Relaxed structures: LaYNb2O8

In LaYNb2O8, one Nb atom in 4 (site 2 of 2) was replaced by Ti or Mo. All runs used one cell of 24 atoms, in which the atoms and the lattice relaxed.

Mo substituting for Nb (site 2 of 2) in LaYNb2O8 (C2), 1 in 4, spin-polarized, relaxed in PBEsol (VASP):
24
Lattice="0.244 -5.5858 3.8877 0.244 5.5858 3.8877 -7.0546 0 -0.0077" pbc="T T T"
O -6.876 -0.384 1.776
Nb -1.642 1.112 1.942
La -5.169 1.474 1.938
O -3.462 -0.384 2.1
O -6.485 -3.259 2.391
O -2.98 2.337 2.354
O -1.877 -2.287 3.579
O -5.409 3.308 3.571
O -4.986 -5.243 3.671
O -1.412 0.324 3.69
Y -6.809 -1.458 3.885
Nb -3.28 -1.118 3.891
Y -3.285 4.128 3.879
Nb 0.241 4.468 3.881
O -1.628 -5.262 4.082
O -5.108 0.342 4.092
O -4.684 -2.278 4.192
O -1.162 3.298 4.192
O -0.059 -3.249 5.417
O -3.609 2.327 5.372
O -3.107 -0.387 5.675
Mo -4.925 1.113 5.826
La -1.398 1.463 5.83
O 0.312 -0.387 5.984
